Relaxed structures: InNbP2Br2

In a sheet of InNbP2Br2, a fraction x of the Nb atoms was replaced by Ta. Every composition used one cell of 12 atoms with 2 of these sites, and the atoms and the in-plane lattice relaxed.

A sheet of InNbP2Br2, relaxed in PBE (Quantum ESPRESSO):
12
Lattice="0 -7.4451 0 6.8941 3.7225 0 0 0 16.1751" pbc="T T F"
P 2.125 -3.723 6.542
P 6.061 -1.861 6.529
P 2.125 0 6.542
P 6.061 1.861 6.529
In 3.666 -1.861 7.521
In 3.666 1.861 7.521
Nb 0.153 -3.723 7.765
Nb 0.153 0 7.765
Br 4.449 -3.723 9.517
Br 4.449 0 9.517
Br 0.782 -5.584 9.693
Br 0.782 -1.861 9.693

A sheet of In2TaNbP4Br4, relaxed in PBE (Quantum ESPRESSO):
12
Lattice="0 -7.4657 0 6.8898 3.7329 0 0 0 16.2309" pbc="T T F"
P 2.106 -3.733 6.649
P 6.062 -1.885 6.572
P 2.113 0 6.586
P 6.062 1.885 6.572
In 3.661 -1.851 7.532
In 3.661 1.851 7.532
Nb 0.099 -3.733 7.809
Ta 0.145 0 7.85
Br 4.492 -3.733 9.537
Br 4.49 0 9.554
Br 0.779 -5.625 9.747
Br 0.779 -1.841 9.747

A sheet of InTaP2Br2, relaxed in PBE (Quantum ESPRESSO):
12
Lattice="0 -7.4724 0 6.8862 3.7362 0 0 0 16.2309" pbc="T T F"
P 2.097 -3.736 6.636
P 6.06 -1.868 6.571
P 2.097 0 6.636
P 6.06 1.868 6.571
In 3.652 -1.868 7.501
In 3.652 1.868 7.501
Ta 0.098 -3.736 7.846
Ta 0.098 0 7.846
Br 4.53 -3.736 9.536
Br 4.53 0 9.536
Br 0.779 -5.604 9.753
Br 0.779 -1.868 9.753
